Computed properties of TiMo2NbSi4 (Pmm2)

This crystal was built from TiW2NbSi4 (Pmm2; itself made from TiSi by substitution) by replacing W by Mo.

How was it computed?
The geometry is from r2SCAN (VASP, 500 eV cutoff) under symmetry constraints. Values from PBEsol (VASP) and the machine-learned potential PET-MAD-S 1.6 follow a separate relaxation.

Computing times, on virtual CPUs of a shared Intel Xeon server
Method | k-points | One run
r2SCAN (VASP) | 12×5×8 | not given
r2SCAN (GPAW) | 12×5×8 | 3.9 min on 8 CPUs
PBEsol (VASP) | 12×5×8 | not given
SCAN (VASP) | 12×5×8 | not given
PET-MAD-S 1.6 | n/a | under 1 s on 1 CPU
One run is the wall time to compute the 8-atom cell from scratch, at fixed geometry with those k-points, plus any analysis of its bands, orbitals and charges, which differs between methods.

The density of states is a broadened average over interpolated bands, and can be 20% or more from the value at the Fermi level itself.

Where are the atoms?
The crystal is orthorhombic (Pmm2). Its primitive cell in fractional coordinates:
a, b, c = 3.133, 7.955, 4.784 Å; α, β, γ = 90°, 90°, 90°
Si 0 0.7469 0.6092
Si 0 0.2531 0.6092
Si 0.5 0.2519 0.1354
Si 0.5 0.7481 0.1354
Ti 0 0.5 0.9789
Nb 0 0 0.9775
Mo 0.5 0.5 0.4796
Mo 0.5 0 0.481

What does the calculation predict?
Property | Method and value
Formation energy (eV/atom) | r2SCAN gives −0.297, PBEsol gives −0.404, PET-MAD-S 1.6 gives −0.295
Volume per atom (Å³) | r2SCAN gives 14.91, PBEsol gives 14.66, PET-MAD-S 1.6 gives 14.91
Bulk modulus (GPa) | PET-MAD-S 1.6 gives 167
Density of states at E_F (states/eV per atom) | r2SCAN gives 0.48, PBEsol gives 0.51

It has no band gap in r2SCAN.

What is known of its stability?
At 0 K, PET-MAD-S 1.6 finds it unstable, with imaginary vibration in a supercell of 64 atoms (down to 78i cm⁻¹).